Relaxed structures: Zr3IrRhAuZn3

One point defect at a time was put into Zr3IrRhAuZn3: Zn vacancy; Rh-on-Zr antisite. The perfect cell has 27 atoms. Its lattice was held, and the atoms relaxed.

Zr3IrRhAuZn3 (P3), relaxed in r2SCAN:
{"group": "P3", "cell": {"a": 7.335, "c": 3.325}, "sites": [["Au", "1c", "2/3", "1/3", 0.0001], ["Ir", "1b", "1/3", "2/3", 0.4996], ["Rh", "1a", 0, 0, 0.4996], ["Zn", "3d", 0.3906, 0.332, 0.5], ["Zr", "3d", 0.0711, 0.3347, 0.0002]]}

Zr3IrRhAuZn3 (P3), relaxed in PBEsol:
{"group": "P3", "cell": {"a": 7.298, "c": 3.283}, "sites": [["Au", "1c", "2/3", "1/3", 0], ["Ir", "1b", "1/3", "2/3", 0.4997], ["Rh", "1a", 0, 0, 0.4997], ["Zn", "3d", 0.3891, 0.3321, 0.5001], ["Zr", "3d", 0.0688, 0.3344, 0.0002]]}

A neutral Zn vacancy in Zr3IrRhAuZn3 (P3), 27-atom cell, relaxed in r2SCAN:
26
Lattice="-7.3346 0 -3.3255 3.6673 6.3519 -3.3255 3.6673 -6.3519 -3.3255" pbc="T T T"
Zn -0.979 -2.52 -8.357
Zn -1.69 2.081 -8.388
Rh -0.014 -0.023 -8.323
Zn 2.639 0.356 -8.32
Zr 1.495 -1.665 -6.654
Zr 5.136 -0.436 -6.668
Au -3.642 2.063 -6.673
Zr -2.97 -4.217 -6.646
Zr -2.16 -0.524 -6.636
Zr 0.654 2.095 -6.65
Zr -2.178 4.648 -6.646
Au -0.058 -4.124 -6.511
Zn 2.688 0.4 -5.07
Zn 2.047 -4.249 -4.994
Ir -3.692 -2.11 -4.969
Ir 3.695 -2.115 -5.01
Rh 0.006 0.021 -4.972
Zn 2.675 3.855 -4.965
Ir -0.002 4.21 -4.979
Zn -4.65 0.426 -4.903
Zn -1.708 2.095 -4.911
Au -0.068 -4.104 -3.46
Zr 1.549 -1.64 -3.321
Zr -2.187 -0.48 -3.311
Zr 0.728 2.099 -3.326
Rh 0.025 -0.017 -1.661

A neutral Zn vacancy in Zr3IrRhAuZn3 (P3), 27-atom cell, relaxed in PBEsol:
26
Lattice="-7.2978 0 -3.2834 3.6489 6.3201 -3.2834 3.6489 -6.3201 -3.2834" pbc="T T T"
Zn -0.98 -2.499 -8.261
Zn -1.676 2.075 -8.292
Rh -0.018 -0.022 -8.227
Zn 2.615 0.34 -8.214
Zr -2.937 -4.189 -6.56
Zr 1.467 -1.666 -6.565
Zr -2.145 -0.52 -6.551
Zr 5.096 -0.405 -6.585
Au -3.618 2.045 -6.585
Zr 0.658 2.088 -6.567
Zr -2.172 4.605 -6.562
Au -0.059 -4.103 -6.421
Ir 3.677 -2.1 -4.953
Zn 2.671 0.394 -5.014
Zn 2.053 -4.224 -4.931
Ir -3.67 -2.105 -4.906
Rh 0.008 0.016 -4.908
Zn 2.655 3.844 -4.89
Ir -0.005 4.189 -4.907
Zn -4.627 0.41 -4.833
Zn -1.688 2.082 -4.839
Au -0.078 -4.07 -3.432
Zr 1.529 -1.636 -3.283
Zr -2.175 -0.472 -3.27
Zr 0.744 2.082 -3.282
Rh 0.026 -0.014 -1.631

A neutral Rh-on-Zr antisite in Zr3IrRhAuZn3 (P3), 27-atom cell, relaxed in r2SCAN:
27
Lattice="-7.3346 0 -3.3255 3.6673 6.3519 -3.3255 3.6673 -6.3519 -3.3255" pbc="T T T"
Zn 2.713 0.296 -8.456
Zn -1.007 -2.469 -8.364
Rh -0.018 -0.033 -8.402
Zn -1.666 2.039 -8.349
Zr 5.146 -0.457 -6.808
Zr 1.471 -1.595 -6.657
Zr -2.247 4.577 -6.657
Zr -3.029 -4.137 -6.644
Zr -2.217 -0.459 -6.611
Zr 0.665 1.949 -6.648
Au -0.132 -4.002 -6.478
Zn 2.594 3.983 -5.295
Zn 2.062 -4.338 -5.13
Ir 3.714 -2.117 -5.096
Zn 2.712 0.353 -5.04
Ir -0.063 4.132 -5.035
Ir -3.717 -2.171 -4.818
Rh 0.074 0.02 -4.847
Zn -4.566 0.389 -4.771
Zn -1.727 2.002 -4.791
Zn -1.112 -2.279 -4.642
Au 0.03 -4.269 -3.408
Zr 1.673 -1.722 -3.32
Rh -2.302 -0.231 -3.308
Zr 0.82 2.114 -3.347
Au 3.681 2.076 -3.348
Rh 0.116 -0.003 -1.713

A neutral Rh-on-Zr antisite in Zr3IrRhAuZn3 (P3), 27-atom cell, relaxed in PBEsol:
27
Lattice="-7.2978 0 -3.2834 3.6489 6.3201 -3.2834 3.6489 -6.3201 -3.2834" pbc="T T T"
Rh -0.019 -0.031 -8.295
Zn 2.679 0.289 -8.334
Zn -1.008 -2.447 -8.245
Zn -1.642 2.036 -8.237
Zr 5.115 -0.441 -6.719
Zr -2.99 -4.114 -6.556
Zr 1.446 -1.602 -6.568
Zr 0.681 1.938 -6.564
Zr -2.249 4.557 -6.578
Zr -2.207 -0.441 -6.512
Au -0.109 -4.02 -6.41
Zn 2.584 3.958 -5.207
Zn 2.066 -4.302 -5.051
Ir 3.692 -2.105 -5.027
Zn 2.687 0.34 -4.967
Ir -0.059 4.126 -4.981
Ir -3.692 -2.152 -4.754
Rh 0.063 0.017 -4.779
Zn -1.699 2.008 -4.756
Zn -4.565 0.379 -4.741
Zn -1.097 -2.286 -4.612
Au 0.03 -4.251 -3.358
Zr 1.648 -1.73 -3.279
Rh -2.289 -0.236 -3.262
Zr 0.822 2.113 -3.307
Au 3.658 2.077 -3.312
Rh 0.102 0.001 -1.7
